Orthorhombic KInHf2Se6 from first principles

KInHf2Se6 was built from KYHf2S6 (Cm; itself made from BaTiO3 by substitution) by replacing S by Se, then replacing Y by In.

How was it computed?
Structure relaxed by PBEsol in the program VASP. Relaxed separately: the machine-learned potential PET-OMat-S.

Computing times, on virtual CPUs of a shared server
Method | k-points | One run
PBEsol (VASP) | 7×7×3 | 5.2 min on 1 CPU
PET-OMat-S | n/a | under 1 s on 1 CPU
One run is the wall time to compute the 10-atom cell from scratch, at fixed geometry with those k-points, plus any analysis of its bands, orbitals and charges, which differs between methods.

A machine-learned potential finds that this structure, once disturbed, distorts and gains at least 111 meV per atom. The density of states is a broadened average over interpolated bands, and can be 20% or more from the value at the Fermi level itself.

Where are the atoms?
data_KInHf2Se6
_symmetry_space_group_name_H-M 'Amm2'
_symmetry_Int_Tables_number 38
_cell_length_a 10.105
_cell_length_b 7.449
_cell_length_c 7.447
_cell_angle_alpha 90
_cell_angle_beta 90
_cell_angle_gamma 90
loop_
_atom_site_label
_atom_site_fract_x
_atom_site_fract_y
_atom_site_fract_z
Se1 0.2758 0.2751 0.3014
Se2 0 0 0.49
Se3 0.5 0 0.4812
K1 0 0 0.9985
In1 0.5 0 0.8447
Hf1 0.2514 0 0.5189

What does the calculation predict?
Method | Formation energy (eV/atom) | Volume per atom (Å³) | Density of states at E_F (states/eV per atom)
PBEsol | −0.864 | 28.03 | 0.22
PET-OMat-S | −0.883 | 29.38 | n/a

It has no band gap in PBEsol, and the states at the Fermi level are mainly Se p.

What is known of its stability?
At 0 K, PET-OMat-S finds a vibration that is very soft or unstable.